Relaxed structures: VPd2NiGe2

Films of VPd2NiGe2 with (001) faces were cut to different thicknesses. Each has the bulk's composition, and bare surfaces. The in-plane lattice was held at the bulk's, and all atoms relaxed.

The (001) surface of VPd2NiGe2 (P-4m2), 6.6 Å film, spin-polarized, relaxed in PBEsol:
6
Lattice="3.5729 0 0 0 3.5729 0 0 0 17.862" pbc="T T F"
Pd 1.786 0 6.854
Ge 0 1.786 7.094
Ni 0 0 8.931
V 1.786 1.786 8.931
Ge 1.786 0 10.768
Pd 0 1.786 11.008

The (001) surface of VPd2NiGe2 (P-4m2), 13.3 Å film, spin-polarized, relaxed in PBEsol:
12
Lattice="3.5729 0 0 0 3.5729 0 0 0 24.5074" pbc="T T F"
Pd 1.786 0 6.831
Ge 0 1.786 7.094
Ni 0 0 8.932
V 1.786 1.786 8.922
Ge 1.786 0 10.683
Pd 0 1.786 11.354
Pd 1.786 0 13.154
Ge 0 1.786 13.825
Ni 0 0 15.575
V 1.786 1.786 15.585
Ge 1.786 0 17.413
Pd 0 1.786 17.677

The (001) surface of VPd2NiGe2 (P-4m2), 19.9 Å film, spin-polarized, relaxed in PBEsol:
18
Lattice="3.5729 0 0 0 3.5729 0 0 0 31.1528" pbc="T T F"
Pd 1.786 0 6.833
Ge 0 1.786 7.096
Ni 0 0 8.935
V 1.786 1.786 8.923
Ge 1.786 0 10.683
Pd 0 1.786 11.357
Pd 1.786 0 13.149
Ge 0 1.786 13.831
Ni 0 0 15.576
V 1.786 1.786 15.576
Ge 1.786 0 17.322
Pd 0 1.786 18.003
Pd 1.786 0 19.796
Ge 0 1.786 20.47
Ni 0 0 22.218
V 1.786 1.786 22.229
Ge 1.786 0 24.056
Pd 0 1.786 24.32
